Relaxed structures: Ru2Cl3Br3

Biaxial strain was applied to Ru2Cl3Br3 in the (001) plane. Positive strain is tensile. Indices refer to the conventional cell of the ordered crystal (Pm). On the hexagonal axes of the simpler crystal in which Cl and Br aren't told apart, (001) is of the type {10-10}. The atoms and the rest of the lattice relaxed, so that the only stress is the imposed one.

Ru2Cl3Br3 (Pm), -0.5% biaxial strain in the (001) plane, relaxed in PBE+D3(BJ):
{"group": "Pm", "cell": {"a": 6.265, "b": 5.703, "c": 10.894, "beta": 91.01}, "sites": [["Br", "1a", 0.4093, 0, 0.3373], ["Br", "1a", 0.4269, 0, 0.9962], ["Br", "1b", 0.0795, 0.5, 0.0048], ["Br", "1b", 0.0867, 0.5, 0.6608], ["Br", "1b", 0.5964, 0.5, 0.8366], ["Br", "1b", 0.5987, 0.5, 0.1628], ["Cl", "1a", 0.4058, 0, 0.6483], ["Cl", "1a", 0.9029, 0, 0.8501], ["Cl", "1a", 0.9046, 0, 0.1531], ["Cl", "1a", 0.9469, 0, 0.4968], ["Cl", "1b", 0.0907, 0.5, 0.3512], ["Cl", "1b", 0.5478, 0.5, 0.5019], ["Ru", "2c", 0.2475, 0.2493, 0.4994], ["Ru", "2c", 0.7544, 0.2483, 0.0006]]}

Ru2Cl3Br3 (Pm), +0.5% biaxial strain in the (001) plane, relaxed in PBE+D3(BJ):
{"group": "Pm", "cell": {"a": 6.328, "b": 5.76, "c": 10.825, "beta": 91.1}, "sites": [["Br", "1a", 0.4074, 0, 0.3372], ["Br", "1a", 0.4309, 0, 0.9956], ["Br", "1b", 0.0756, 0.5, 0.0053], ["Br", "1b", 0.0886, 0.5, 0.6611], ["Br", "1b", 0.5983, 0.5, 0.8364], ["Br", "1b", 0.5996, 0.5, 0.1624], ["Cl", "1a", 0.4038, 0, 0.6486], ["Cl", "1a", 0.902, 0, 0.8501], ["Cl", "1a", 0.9028, 0, 0.1534], ["Cl", "1a", 0.951, 0, 0.4968], ["Cl", "1b", 0.0925, 0.5, 0.351], ["Cl", "1b", 0.5438, 0.5, 0.502], ["Ru", "2c", 0.2475, 0.2493, 0.4995], ["Ru", "2c", 0.7544, 0.248, 0.0006]]}

Ru2Cl3Br3 (Pm), +1% biaxial strain in the (001) plane, relaxed in PBE+D3(BJ):
{"group": "Pm", "cell": {"a": 6.359, "b": 5.789, "c": 10.789, "beta": 91.14}, "sites": [["Br", "1a", 0.4065, 0, 0.3371], ["Br", "1a", 0.4329, 0, 0.9953], ["Br", "1b", 0.0736, 0.5, 0.0055], ["Br", "1b", 0.0895, 0.5, 0.6612], ["Br", "1b", 0.5992, 0.5, 0.8363], ["Br", "1b", 0.6001, 0.5, 0.1623], ["Cl", "1a", 0.4028, 0, 0.6487], ["Cl", "1a", 0.9015, 0, 0.8502], ["Cl", "1a", 0.9019, 0, 0.1537], ["Cl", "1a", 0.953, 0, 0.4968], ["Cl", "1b", 0.0935, 0.5, 0.3508], ["Cl", "1b", 0.5417, 0.5, 0.5019], ["Ru", "2c", 0.2474, 0.2494, 0.4994], ["Ru", "2c", 0.7545, 0.2479, 0.0006]]}

Ru2Cl3Br3 (Pm), +1% biaxial strain in the (001) plane, other dimensions held, relaxed in PBE+D3(BJ):
{"group": "Pm", "cell": {"a": 6.359, "b": 5.789, "c": 10.858, "beta": 91.07}, "sites": [["Br", "1a", 0.4065, 0, 0.3379], ["Br", "1a", 0.4329, 0, 0.9957], ["Br", "1b", 0.0736, 0.5, 0.0052], ["Br", "1b", 0.0895, 0.5, 0.6604], ["Br", "1b", 0.5993, 0.5, 0.8372], ["Br", "1b", 0.6003, 0.5, 0.1616], ["Cl", "1a", 0.4023, 0, 0.6478], ["Cl", "1a", 0.9013, 0, 0.851], ["Cl", "1a", 0.9018, 0, 0.1527], ["Cl", "1a", 0.9531, 0, 0.4967], ["Cl", "1b", 0.0939, 0.5, 0.3516], ["Cl", "1b", 0.5417, 0.5, 0.502], ["Ru", "2c", 0.2474, 0.2494, 0.4994], ["Ru", "2c", 0.7544, 0.2479, 0.0006]]}
